Relaxed structures: V4W5

The amount of Ti in V4W5 was varied, by putting it in place of one V atom in cells of 27, 18 and 9 atoms. In each cell the atoms and the lattice relaxed.

V4W5 (I4/mmm), relaxed in r2SCAN+SOC:
{"group": "I4/mmm", "cell": {"a": 9.234, "c": 3.09}, "sites": [["V", "8h", 0.1664, 0.1664, 0.5], ["W", "2a", 0, 0, 0], ["W", "8i", 0, 0.3297, 0]]}

V4W5 (I4/mmm), relaxed in HSE06:
{"group": "I4/mmm", "cell": {"a": 9.193, "c": 3.088}, "sites": [["V", "8h", 0.1666, 0.1666, 0.5], ["W", "2a", 0, 0, 0], ["W", "8i", 0, 0.3289, 0]]}

V4W5 (I4/mmm), relaxed in HSE12:
{"group": "I4/mmm", "cell": {"a": 9.178, "c": 3.088}, "sites": [["V", "8h", 0.1667, 0.1667, 0.5], ["W", "2a", 0, 0, 0], ["W", "8i", 0, 0.3286, 0]]}

Ti substituting for V in V4W5 (I4/mmm), 8.33% Ti, relaxed in r2SCAN:
{"group": "Fmm2", "cell": {"a": 9.299, "b": 13.125, "c": 13.064}, "sites": [["Ti", "4a", 0, 0, 0.6665], ["V", "4a", 0, 0, 0.9996], ["V", "8c", 0, 0.166, 0.8331], ["V", "8d", 0.1667, 0, 0.1674], ["V", "8d", 0.1692, 0, 0.4971], ["V", "16e", 0.1665, 0.1664, 0.3336], ["W", "4a", 0, 0, 0.3333], ["W", "8c", 0, 0.1644, 0.1686], ["W", "8c", 0, 0.1653, 0.4981], ["W", "8d", 0.1688, 0, 0.8353], ["W", "16e", 0.1665, 0.1649, 0.9981], ["W", "16e", 0.1684, 0.1668, 0.6686]]}

Ti substituting for V in V4W5 (I4/mmm), 8.33% Ti, relaxed in PBEsol:
{"group": "Fmm2", "cell": {"a": 9.238, "b": 13.047, "c": 12.996}, "sites": [["Ti", "4a", 0, 0, 0.6663], ["V", "4a", 0, 0, 0.9999], ["V", "8c", 0, 0.1665, 0.8333], ["V", "8d", 0.1663, 0, 0.1671], ["V", "8d", 0.1688, 0, 0.4977], ["V", "16e", 0.1665, 0.1666, 0.3335], ["W", "4a", 0, 0, 0.3333], ["W", "8c", 0, 0.1644, 0.1687], ["W", "8c", 0, 0.1652, 0.4978], ["W", "8d", 0.1685, 0, 0.835], ["W", "16e", 0.1666, 0.1648, 0.998], ["W", "16e", 0.1682, 0.1665, 0.6688]]}

Ti substituting for V in V4W5 (I4/mmm), 8.33% Ti, relaxed in r2SCAN+SOC:
{"group": "Fmm2", "cell": {"a": 9.302, "b": 13.123, "c": 13.056}, "sites": [["Ti", "4a", 0, 0, 0.6665], ["V", "4a", 0, 0, 0.9997], ["V", "8c", 0, 0.166, 0.8331], ["V", "8d", 0.1668, 0, 0.1674], ["V", "8d", 0.1694, 0, 0.4971], ["V", "16e", 0.1665, 0.1664, 0.3336], ["W", "4a", 0, 0, 0.3333], ["W", "8c", 0, 0.1644, 0.1686], ["W", "8c", 0, 0.1653, 0.4981], ["W", "8d", 0.1689, 0, 0.8353], ["W", "16e", 0.1665, 0.1649, 0.9981], ["W", "16e", 0.1684, 0.1669, 0.6686]]}

Ti substituting for V in V4W5 (I4/mmm), 8.33% Ti, relaxed in HSE06:
{"group": "Fmm2", "cell": {"a": 9.274, "b": 13.224, "c": 12.883}, "sites": [["Ti", "4a", 0, 0, 0.6661], ["V", "4a", 0, 0, 0.9999], ["V", "8c", 0, 0.1664, 0.8329], ["V", "8d", 0.1674, 0, 0.1674], ["V", "8d", 0.17, 0, 0.4962], ["V", "16e", 0.1664, 0.1674, 0.3336], ["W", "4a", 0, 0, 0.3332], ["W", "8c", 0, 0.1641, 0.1694], ["W", "8c", 0, 0.165, 0.4974], ["W", "8d", 0.1695, 0, 0.8362], ["W", "16e", 0.1664, 0.1648, 0.9975], ["W", "16e", 0.1687, 0.1666, 0.6693]]}

Ti substituting for V in V4W5 (I4/mmm), 12.5% Ti, relaxed in r2SCAN:
18
Lattice="-0.0014 -0.0097 -6.2163 -4.6503 4.6545 1.5603 4.6119 4.6154 1.5624" pbc="T T T"
W 0.017 0.01 -6.2
V -1.546 1.55 -4.661
V 1.507 1.502 -4.641
W 1.544 4.638 -4.641
V -3.1 3.101 -3.103
W -0.017 3.052 -3.104
W -0.007 6.19 -3.085
V 1.51 1.509 -1.568
W 1.541 4.642 -1.56
W -4.632 4.667 -1.565
W -1.595 4.627 -1.547
V -1.566 7.734 -1.544
V -3.106 3.107 0.003
W -0.017 3.058 0.005
Ti 3.074 3.075 0.006
W -0.009 6.196 -0.004
V 3.067 6.152 0.014
W -1.594 4.643 1.56

Ti substituting for V in V4W5 (I4/mmm), 12.5% Ti, relaxed in PBEsol:
18
Lattice="-0.0011 -0.0003 -6.1708 -4.6145 4.6164 1.542 4.5958 4.5971 1.5437" pbc="T T T"
W 0.015 0.016 -6.156
V -1.536 1.545 -4.629
V 1.51 1.511 -4.612
W 1.548 4.62 -4.616
W 0.015 0.015 -3.101
W -0.009 3.036 -3.086
V -3.075 3.08 -3.085
V 3.068 3.07 -3.086
W 0.004 6.164 -3.073
V 1.511 1.512 -1.558
W 1.546 4.619 -1.554
W -1.58 4.602 -1.542
W -0.011 3.038 0
V -3.078 3.081 -0.001
Ti 3.061 3.062 0.001
V 3.061 6.13 0.003
W 0.002 6.165 -0.012
W -1.578 4.61 1.542

Ti substituting for V in V4W5 (I4/mmm), 12.5% Ti, relaxed in r2SCAN+SOC:
18
Lattice="-0.0002 -0.0075 -6.2126 -4.6489 4.6508 1.5586 4.6135 4.6155 1.5588" pbc="T T T"
W 0.018 0.012 -6.195
V -1.545 1.551 -4.659
V 1.51 1.504 -4.639
W 1.546 4.639 -4.64
V -3.098 3.1 -3.102
W -0.016 3.052 -3.103
V 3.084 3.08 -3.104
W -0.004 6.19 -3.085
V 1.512 1.511 -1.569
W 1.543 4.641 -1.561
W -4.63 4.664 -1.565
W -1.593 4.626 -1.547
V -3.105 3.105 0.002
W -0.016 3.057 0.004
Ti 3.074 3.074 0.004
W -0.007 6.194 -0.007
V 3.069 6.152 0.011
W -1.592 4.641 1.558

Ti substituting for V in V4W5 (I4/mmm), 12.5% Ti, relaxed in HSE06:
18
Lattice="0.0139 -0.0276 -6.2024 -4.6859 4.6893 1.5816 4.5499 4.5603 1.5609" pbc="T T T"
W 0.037 -0.002 -6.182
V 1.49 1.461 -4.626
V -1.553 1.556 -4.642
W 1.515 4.596 -4.62
W -0.042 3.026 -3.086
V -3.105 3.105 -3.082
W -0.055 6.169 -3.059
V 1.489 1.479 -1.567
W -1.637 4.617 -1.526
W 1.502 4.612 -1.549
W -4.65 4.701 -1.541
V -1.634 7.719 -1.514
W -0.05 3.043 0.015
Ti 3.033 3.033 0.007
V 2.991 6.104 0.027
W -0.067 6.186 0.012
W -1.645 4.648 1.571
V 1.425 7.681 1.579

Ti substituting for V in V4W5 (I4/mmm), 25% Ti, relaxed in r2SCAN:
9
Lattice="0 0 -3.1132 4.6969 -4.6969 -1.5566 -4.6111 -4.6111 1.5566" pbc="T T T"
W 0.066 -3.101 -3.113
V -1.475 -7.74 -1.557
W -4.569 -4.569 -1.557
W -1.538 -4.65 -1.557
W 1.596 -4.631 -1.557
Ti -1.531 -1.531 -1.557
V -3.043 -6.172 0
W 0.047 -6.235 0
V -3.13 -3.13 0

Ti substituting for V in V4W5 (I4/mmm), 25% Ti, relaxed in PBEsol:
9
Lattice="0 0 -3.0902 4.6582 -4.6582 -1.5451 -4.5966 -4.5966 1.5451" pbc="T T T"
W 0.054 -3.078 -3.09
V -1.487 -7.697 -1.545
W -4.56 -4.56 -1.545
W -1.544 -4.626 -1.545
W 1.58 -4.604 -1.545
Ti -1.53 -1.53 -1.545
W 0.032 -6.203 0
V -3.039 -6.146 0
V -3.112 -3.112 0

Ti substituting for V in V4W5 (I4/mmm), 25% Ti, relaxed in r2SCAN+SOC:
9
Lattice="0 0 -3.111 4.6945 -4.6945 -1.5555 -4.6151 -4.6151 1.5555" pbc="T T T"
W 0.064 -3.102 -3.111
V -1.48 -7.742 -1.556
W -1.541 -4.651 -1.556
W -4.573 -4.573 -1.556
W 1.593 -4.631 -1.556
Ti -1.534 -1.534 -1.556
V -3.048 -6.175 0
W 0.043 -6.235 0
V -3.132 -3.132 0

Ti substituting for V in V4W5 (I4/mmm), 25% Ti, relaxed in HSE06:
9
Lattice="0 0 -3.1047 4.7353 -4.7353 -1.5523 -4.5546 -4.5546 1.5523" pbc="T T T"
W 0.103 -3.088 -3.105
V -1.399 -7.704 -1.552
W -1.493 -4.629 -1.552
W 1.648 -4.632 -1.552
W -4.5 -4.5 -1.552
Ti -1.517 -1.517 -1.552
W 0.107 -6.229 0
V -2.968 -6.134 0
V -3.102 -3.102 0

Ti substituting for V in V4W5 (I4/mmm), 25% Ti, relaxed in HSE12:
9
Lattice="0 0 -3.104 4.7457 -4.7457 -1.552 -4.5373 -4.5373 1.552" pbc="T T T"
W 0.116 -3.084 -3.104
V -1.376 -7.692 -1.552
W -1.48 -4.623 -1.552
W 1.662 -4.63 -1.552
W -4.478 -4.478 -1.552
Ti -1.513 -1.513 -1.552
W 0.122 -6.226 0
V -2.947 -6.121 0
V -3.093 -3.093 0
